Relaxed structures: GaAlN2

One point defect at a time was put into GaAlN2: N vacancy (next to 3 Al and 1 Ga); Ga vacancy (site 2 of 2). The perfect cell has 32 atoms. Its lattice was held, and the atoms relaxed.

A neutral N vacancy (next to 3 Al and 1 Ga) in GaAlN2 (P3m1), 32-atom cell, spin-polarized, relaxed in PBE (VASP):
{"group": "P3m1", "cell": {"a": 6.345, "c": 10.276}, "sites": [["Al", "1a", 0, 0, 0.2439], ["Al", "1b", "1/3", "2/3", 0.0025], ["Al", "3d", 0.0005, 0.5003, 0.2452], ["Al", "3d", 0.3356, 0.1678, 0.0008], ["Ga", "1a", 0, 0, 0.7671], ["Ga", "1b", "1/3", "2/3", 0.4956], ["Ga", "3d", 0.0001, 0.5001, 0.7514], ["Ga", "3d", 0.3319, 0.166, 0.4969], ["N", "1a", 0, 0, 0.4294], ["N", "1b", "1/3", "2/3", 0.188], ["N", "1b", "1/3", "2/3", 0.6879], ["N", "3d", 0.0015, 0.5007, 0.9452], ["N", "3d", 0.3313, 0.1656, 0.6897], ["N", "3d", 0.3331, 0.1666, 0.1865], ["N", "3d", 0.5002, 0.0003, 0.4307]]}

A neutral Ga vacancy (site 2 of 2) in GaAlN2 (P3m1), 32-atom cell, spin-polarized, relaxed in PBE (VASP):
{"group": "P3m1", "cell": {"a": 6.345, "c": 10.276}, "sites": [["Al", "1a", 0, 0, 0.2407], ["Al", "1b", "1/3", "2/3", 0.0031], ["Al", "3d", 0.0005, 0.5002, 0.2442], ["Al", "3d", 0.333, 0.1665, 0.0012], ["Ga", "1b", "1/3", "2/3", 0.4951], ["Ga", "3d", 0.0047, 0.5023, 0.7559], ["Ga", "3d", 0.3335, 0.1667, 0.4954], ["N", "1a", 0, 0, 0.43], ["N", "1a", 0, 0, 0.9667], ["N", "1b", "1/3", "2/3", 0.1878], ["N", "1b", "1/3", "2/3", 0.688], ["N", "3d", 0.0006, 0.5003, 0.947], ["N", "3d", 0.0012, 0.5006, 0.4292], ["N", "3d", 0.3356, 0.1678, 0.1891], ["N", "3d", 0.363, 0.1815, 0.6834]]}
